Relaxed structures from a DFT study of Gd on Hf's site in HfO2 (Pca21)

They can include metastable forms and reference structures, such as a clean host or a free molecule. Learned potentials proposed many of the starting structures, and made any amorphous part.

A periodic cell (GdHf31O64, net moment 1 μB), relaxed in HSE06:
96
Lattice="10.4923 0 0 5.2462 -10.0601 0 5.2462 0 -10.1175" pbc="T T T"
Hf 15.909 -3.858 -10.104
Hf 13.269 -1.188 -10.102
O 11.876 -5.218 -8.867
O 14.519 -4.887 -8.852
O 9.245 -4.808 -8.859
O 11.872 -0.197 -8.853
O 14.527 -9.869 -8.831
O 19.689 -9.949 -8.77
O 17.151 -5.232 -8.834
O 6.675 -0.232 -8.776
O 8.693 -7.266 -8.363
O 16.423 -7.877 -8.295
O 13.697 -7.257 -8.327
O 5.931 -2.885 -8.285
O 11.192 -2.878 -8.303
O 8.574 -2.163 -8.285
O 13.821 -2.232 -8.31
O 11.399 -7.751 -8.176
Hf 18.189 -8.911 -7.588
Hf 15.586 -6.178 -7.565
Hf 10.281 -6.095 -7.561
Hf 12.941 -3.876 -7.581
Hf 7.68 -3.833 -7.588
Hf 5.057 -1.193 -7.567
Hf 10.332 -1.195 -7.585
Hf 12.988 -9.009 -7.514
O 9.083 -9.861 -6.291
O 14.358 -9.913 -6.289
O 6.45 -5.221 -6.324
O 11.704 -5.22 -6.307
O 14.326 -4.854 -6.328
O 9.071 -4.834 -6.323
O 6.449 -0.202 -6.29
O 11.718 -0.192 -6.334
O 7.171 -7.881 -5.794
O 9.803 -7.193 -5.799
O 15.027 -7.214 -5.803
O 7.162 -2.863 -5.769
O 12.416 -2.865 -5.771
O 4.534 -2.174 -5.768
O 9.795 -2.185 -5.77
O 12.448 -7.947 -5.695
Hf 15.922 -8.889 -5.052
Hf 10.663 -8.877 -5.034
Hf 8.05 -6.216 -5.042
Hf 13.283 -6.224 -5.047
Hf 5.412 -3.853 -5.05
Hf 10.674 -3.846 -5.03
Hf 8.047 -1.197 -5.019
Hf 13.287 -1.172 -5.043
O 9.286 -9.877 -3.779
O 14.534 -9.867 -3.79
O 6.668 -5.206 -3.811
O 11.903 -5.224 -3.783
O 9.285 -4.843 -3.796
O 14.517 -4.834 -3.808
O 6.658 -0.199 -3.776
O 11.897 -0.179 -3.82
O 5.956 -7.879 -3.268
O 8.604 -7.206 -3.276
O 13.821 -7.198 -3.259
O 8.587 -2.184 -3.255
O 11.187 -7.895 -3.221
O 5.947 -2.856 -3.249
O 11.196 -2.857 -3.24
O 3.325 -2.158 -3.232
Hf 7.709 -8.893 -2.533
Hf 12.94 -8.889 -2.529
Hf 5.071 -6.186 -2.549
Hf 10.331 -6.197 -2.521
Hf 7.696 -3.854 -2.538
Hf 12.943 -3.84 -2.522
Hf 5.081 -1.162 -2.511
Hf 10.328 -1.168 -2.511
O 14.256 -9.954 -1.308
O 6.467 -5.19 -1.287
O 11.719 -5.218 -1.26
O 9.09 -4.821 -1.277
O 3.844 -4.744 -1.277
O 1.305 -0.271 -1.318
O 6.445 -0.18 -1.254
O 9.106 -9.835 -1.248
O 7.232 -7.818 -0.826
O 4.496 -7.04 -0.797
O 12.428 -7.896 -0.702
O 9.815 -7.159 -0.688
O 1.923 -2.879 -0.679
O 7.153 -2.858 -0.731
O 9.796 -2.173 -0.7
O 4.545 -2.133 -0.694
Gd 5.364 -8.862 -0.018
Hf 10.661 -8.878 -0.002
Hf 8.024 -6.177 -0.049
Hf 13.292 -6.172 -0.031
Hf 5.407 -3.843 -0.018
Hf 2.786 -1.159 0

A periodic cell (GdHf31O64, charge +1), relaxed in DD-RSH-CAM:
96
Lattice="10.4923 0 0 5.2462 -10.0601 0 5.2462 0 -10.1175" pbc="T T T"
Hf 15.881 -8.879 -10.108
Hf 13.343 -6.069 -10.072
Hf 10.644 -3.863 -10.106
Hf 15.889 -3.793 -10.088
Hf 8.033 -1.171 -10.106
Hf 13.221 -1.199 -10.078
Hf 18.375 -6.129 -10.032
Gd 10.538 -9.039 -9.941
O 14.533 -9.88 -8.851
O 11.886 -5.214 -8.853
O 9.241 -4.861 -8.851
O 11.848 -0.179 -8.855
O 17.122 -5.188 -8.809
O 14.529 -4.857 -8.837
O 6.712 -0.264 -8.754
O 19.621 -10.044 -8.691
O 8.715 -7.332 -8.527
O 16.504 -7.827 -8.373
O 13.846 -7.227 -8.362
O 5.947 -2.875 -8.271
O 11.199 -2.863 -8.335
O 13.829 -2.281 -8.317
O 8.601 -2.192 -8.322
O 11.269 -7.88 -8.084
Hf 18.18 -8.917 -7.584
Hf 10.318 -6.208 -7.562
Hf 10.31 -1.192 -7.582
Hf 12.955 -8.885 -7.527
Hf 15.553 -6.217 -7.549
Hf 12.916 -3.867 -7.54
Hf 7.709 -3.824 -7.548
Hf 5.064 -1.23 -7.502
O 9.065 -9.879 -6.255
O 14.336 -9.902 -6.31
O 6.442 -5.207 -6.317
O 11.678 -5.233 -6.287
O 9.058 -4.869 -6.313
O 14.304 -4.87 -6.311
O 6.444 -0.192 -6.273
O 11.704 -0.188 -6.341
O 7.142 -7.863 -5.86
O 9.753 -7.215 -5.8
O 15.007 -7.217 -5.796
O 12.377 -2.864 -5.773
O 7.144 -2.835 -5.786
O 4.498 -2.192 -5.763
O 9.766 -2.198 -5.786
O 12.446 -7.928 -5.671
Hf 15.902 -8.895 -5.075
Hf 8.037 -6.231 -5.054
Hf 5.415 -3.843 -5.073
Hf 10.652 -8.886 -5.046
Hf 13.271 -6.213 -5.01
Hf 10.645 -3.855 -5.022
Hf 8.034 -1.164 -5.035
Hf 13.264 -1.194 -5.043
O 9.258 -9.882 -3.765
O 14.532 -9.859 -3.791
O 6.663 -5.182 -3.827
O 11.909 -5.213 -3.752
O 9.271 -4.855 -3.779
O 14.523 -4.799 -3.8
O 6.641 -0.186 -3.775
O 11.888 -0.183 -3.832
O 6.027 -7.852 -3.374
O 8.583 -7.224 -3.273
O 5.96 -2.833 -3.283
O 8.601 -2.158 -3.264
O 11.195 -7.866 -3.244
O 13.906 -7.199 -3.207
O 11.207 -2.862 -3.22
O 3.307 -2.174 -3.235
Hf 5.185 -6.13 -2.668
Hf 7.699 -8.949 -2.607
Hf 12.928 -8.88 -2.545
Hf 10.299 -6.202 -2.522
Hf 12.944 -3.864 -2.488
Hf 7.7 -3.813 -2.535
Hf 5.071 -1.18 -2.517
Hf 10.312 -1.162 -2.507
O 14.207 -9.946 -1.289
O 3.837 -5.074 -1.25
O 6.484 -5.069 -1.324
O 1.298 -0.225 -1.314
O 6.39 -0.142 -1.254
O 9.046 -9.834 -1.237
O 11.647 -5.202 -1.225
O 9.09 -4.78 -1.246
O 6.898 -7.604 -0.865
O 5.525 -7.166 -0.864
O 9.682 -7.216 -0.751
O 4.5 -2.217 -0.763
O 12.483 -7.847 -0.748
O 1.937 -2.909 -0.673
O 7.132 -2.816 -0.744
O 9.802 -2.119 -0.686

A periodic cell (GdHf31O64, charge -1), relaxed in DD-RSH-CAM:
96
Lattice="10.4923 0 0 5.2462 -10.0601 0 5.2462 0 -10.1175" pbc="T T T"
Hf 15.902 -8.879 -10.106
Gd 10.603 -8.847 -10.09
Hf 13.301 -6.198 -10.114
Hf 10.646 -3.852 -10.115
Hf 15.909 -3.852 -10.096
Hf 8.029 -1.159 -10.11
Hf 13.26 -1.197 -10.09
O 11.901 -5.219 -8.859
O 9.271 -4.852 -8.855
O 11.872 -0.197 -8.853
O 19.675 -9.978 -8.765
O 14.528 -9.881 -8.846
O 17.151 -5.214 -8.841
O 14.538 -4.861 -8.848
O 6.698 -0.239 -8.773
O 8.624 -7.251 -8.363
O 16.468 -7.889 -8.305
O 13.85 -7.222 -8.324
O 5.953 -2.871 -8.295
O 11.205 -2.865 -8.31
O 8.595 -2.195 -8.31
O 13.834 -2.242 -8.313
O 11.263 -7.856 -8.122
Hf 18.191 -8.909 -7.585
Hf 10.317 -6.2 -7.563
Hf 15.574 -6.213 -7.582
Hf 7.698 -3.854 -7.58
Hf 12.943 -3.876 -7.576
Hf 5.076 -1.189 -7.557
Hf 10.316 -1.184 -7.587
Hf 12.952 -8.891 -7.549
O 9.08 -9.874 -6.285
O 14.335 -9.895 -6.311
O 6.454 -5.213 -6.319
O 11.699 -5.218 -6.31
O 9.071 -4.85 -6.317
O 14.326 -4.858 -6.325
O 6.45 -0.189 -6.283
O 11.705 -0.187 -6.332
O 7.164 -7.883 -5.789
O 9.784 -7.195 -5.766
O 15.032 -7.207 -5.788
O 7.156 -2.851 -5.785
O 12.405 -2.86 -5.775
O 4.528 -2.182 -5.772
O 9.781 -2.183 -5.784
O 12.439 -7.918 -5.703
Hf 15.914 -8.888 -5.053
Hf 5.419 -3.855 -5.054
Hf 10.662 -8.881 -5.04
Hf 8.042 -6.212 -5.043
Hf 13.288 -6.21 -5.041
Hf 10.66 -3.852 -5.043
Hf 8.04 -1.177 -5.039
Hf 13.282 -1.174 -5.041
O 9.293 -9.886 -3.779
O 14.539 -9.877 -3.794
O 6.673 -5.192 -3.803
O 11.908 -5.206 -3.787
O 9.288 -4.848 -3.791
O 14.526 -4.838 -3.806
O 6.665 -0.184 -3.773
O 11.903 -0.164 -3.821
O 5.958 -7.872 -3.263
O 8.599 -7.206 -3.271
O 13.824 -7.2 -3.264
O 5.953 -2.847 -3.26
O 11.197 -2.847 -3.255
O 8.585 -2.188 -3.269
O 11.195 -7.886 -3.236
O 3.328 -2.163 -3.243
Hf 7.707 -8.885 -2.52
Hf 12.939 -8.883 -2.521
Hf 5.071 -6.181 -2.536
Hf 10.327 -6.202 -2.519
Hf 7.697 -3.851 -2.522
Hf 12.939 -3.834 -2.517
Hf 5.081 -1.167 -2.505
Hf 10.323 -1.171 -2.508
O 14.24 -9.97 -1.308
O 9.096 -9.852 -1.253
O 6.452 -5.18 -1.277
O 11.707 -5.204 -1.264
O 3.828 -4.753 -1.275
O 9.081 -4.84 -1.268
O 1.294 -0.263 -1.319
O 6.43 -0.168 -1.253
O 7.245 -7.818 -0.805
O 4.479 -7.042 -0.805
O 12.421 -7.892 -0.716
O 9.828 -7.172 -0.713
O 1.911 -2.867 -0.697
O 7.143 -2.853 -0.736
O 4.539 -2.15 -0.71
O 9.783 -2.183 -0.713
Hf 13.285 -6.177 -0.016

A periodic cell (GdHf31O64, net moment 1 μB), relaxed in DD-RSH-CAM:
96
Lattice="10.4923 0 0 5.2462 -10.0601 0 5.2462 0 -10.1175" pbc="T T T"
Hf 15.913 -8.882 -10.113
Hf 15.905 -3.859 -10.101
Hf 8.031 -1.162 -10.106
Hf 13.266 -1.197 -10.092
O 11.863 -5.224 -8.856
O 9.236 -4.805 -8.856
O 19.697 -9.96 -8.765
O 14.548 -9.88 -8.825
O 17.148 -5.221 -8.836
O 14.523 -4.889 -8.847
O 6.693 -0.197 -8.774
O 11.886 -0.193 -8.848
O 8.704 -7.269 -8.372
O 16.455 -7.872 -8.309
O 13.716 -7.244 -8.325
O 5.941 -2.865 -8.303
O 11.2 -2.874 -8.315
O 8.58 -2.168 -8.29
O 13.831 -2.241 -8.317
O 11.364 -7.747 -8.181
Hf 18.195 -8.908 -7.581
Hf 15.576 -6.195 -7.566
Hf 12.941 -3.874 -7.573
Hf 7.667 -3.826 -7.585
Hf 5.068 -1.186 -7.556
Hf 10.339 -1.202 -7.577
Hf 13.023 -8.979 -7.511
Hf 10.254 -6.064 -7.544
O 9.083 -9.868 -6.285
O 14.356 -9.92 -6.289
O 6.433 -5.209 -6.323
O 11.687 -5.202 -6.302
O 14.311 -4.867 -6.323
O 9.054 -4.84 -6.32
O 6.448 -0.178 -6.293
O 11.715 -0.183 -6.332
O 7.163 -7.875 -5.801
O 9.79 -7.199 -5.813
O 15.015 -7.23 -5.815
O 7.147 -2.852 -5.782
O 12.407 -2.851 -5.781
O 4.529 -2.183 -5.779
O 9.785 -2.194 -5.776
O 12.437 -7.93 -5.708
Hf 10.664 -8.873 -5.029
Hf 15.924 -8.891 -5.043
Hf 8.039 -6.221 -5.033
Hf 13.28 -6.225 -5.037
Hf 5.409 -3.853 -5.044
Hf 10.673 -3.838 -5.016
Hf 8.043 -1.198 -5.017
Hf 13.29 -1.173 -5.038
O 9.298 -9.888 -3.773
O 14.543 -9.883 -3.79
O 6.677 -5.197 -3.806
O 11.913 -5.21 -3.778
O 9.293 -4.856 -3.794
O 14.528 -4.846 -3.804
O 6.667 -0.188 -3.774
O 11.909 -0.168 -3.821
O 5.968 -7.873 -3.274
O 8.614 -7.219 -3.288
O 13.834 -7.211 -3.272
O 5.959 -2.849 -3.257
O 8.595 -2.199 -3.269
O 11.201 -7.885 -3.234
O 11.208 -2.849 -3.247
O 3.336 -2.169 -3.245
Hf 7.718 -8.893 -2.525
Hf 12.943 -8.887 -2.525
Hf 5.077 -6.188 -2.543
Hf 10.332 -6.201 -2.513
Hf 7.7 -3.858 -2.525
Hf 12.949 -3.837 -2.512
Hf 5.085 -1.169 -2.504
Hf 10.328 -1.177 -2.51
O 14.247 -9.971 -1.31
O 6.459 -5.183 -1.28
O 11.712 -5.209 -1.26
O 3.838 -4.755 -1.272
O 9.084 -4.837 -1.27
O 1.301 -0.272 -1.323
O 6.438 -0.172 -1.254
O 9.099 -9.848 -1.241
O 7.225 -7.814 -0.83
O 4.477 -7.045 -0.813
O 12.422 -7.889 -0.714
O 9.813 -7.176 -0.7
O 1.913 -2.871 -0.687
O 7.142 -2.851 -0.738
O 9.787 -2.183 -0.712
O 4.534 -2.144 -0.704
Gd 5.351 -8.871 -0.035
Hf 8.03 -6.194 -0.021
Hf 13.285 -6.174 -0.025
Hf 5.404 -3.844 -0.015
